Relaxed structures: La2ZnTiO6

In La2ZnTiO6, one La atom in 6 was replaced by Ba or Hf. All runs used one cell of 30 atoms, in which the atoms and the lattice relaxed.

Ba substituting for La in La2ZnTiO6 (R-3), 1 in 6, relaxed in PBEsol (VASP):
30
Lattice="5.6124 0 0 2.8062 -4.8605 0 0 0 -13.4164" pbc="T T T"
Ti 0 0 -13.377
O 6.865 -4.441 -12.272
O 3.946 -3.725 -12.272
La 2.806 -1.62 -12.299
O 6.026 -1.555 -12.272
Zn 5.612 -3.24 -11.159
O 1.672 -2.761 -10.056
O 4.361 -2.032 -10.056
O 2.385 -0.068 -10.056
La 0 0 -10.038
Ti 2.806 -1.62 -8.946
O 3.21 -3.192 -7.886
O 1.243 -1.184 -7.886
O 3.965 -0.484 -7.886
La 5.612 -3.24 -7.774
Zn 0 0 -6.723
O 4.506 -4.357 -5.694
O 7.132 -3.64 -5.694
O 5.199 -1.724 -5.694
La 2.806 -1.62 -5.531
Ti 5.612 -3.24 -4.466
O 5.774 -4.819 -3.41
O 4.164 -2.591 -3.41
O 6.899 -2.311 -3.41
Ba 0 0 -3.369
Zn 2.806 -1.62 -2.215
La 5.612 -3.24 -1.123
O 2.386 -3.259 -0.993
O 4.435 -1.165 -0.993
O 1.598 -0.437 -0.993

Hf substituting for La in La2ZnTiO6 (R-3), 1 in 6, spin-polarized, relaxed in PBEsol (VASP):
30
Lattice="5.5769 0 0 2.7884 -4.8297 0 0 0 -13.5024" pbc="T T T"
Ti 0 0 -13.417
O 6.768 -4.396 -12.504
O 3.963 -3.663 -12.504
O 6 -1.601 -12.504
La 2.788 -1.61 -12.166
Zn 5.577 -3.22 -11.197
O 1.697 -2.746 -10.175
O 4.318 -1.987 -10.175
O 2.35 -0.096 -10.175
La 0 0 -9.905
Ti 2.788 -1.61 -8.939
O 3.18 -3.19 -7.946
O 1.224 -1.159 -7.946
O 3.961 -0.481 -7.946
La 5.577 -3.22 -7.724
Zn 0 0 -6.557
O 4.567 -4.38 -5.722
O 7.087 -3.515 -5.722
O 5.077 -1.765 -5.722
La 2.788 -1.61 -5.546
Ti 5.577 -3.22 -4.51
O 6.399 -4.765 -3.44
O 3.828 -3.159 -3.44
O 6.504 -1.735 -3.44
Hf 0 0 -2.814
Zn 2.788 -1.61 -2.298
O 2.344 -3.347 -1.267
O 4.515 -1.127 -1.267
O 1.507 -0.356 -1.267
La 5.577 -3.22 -1.054
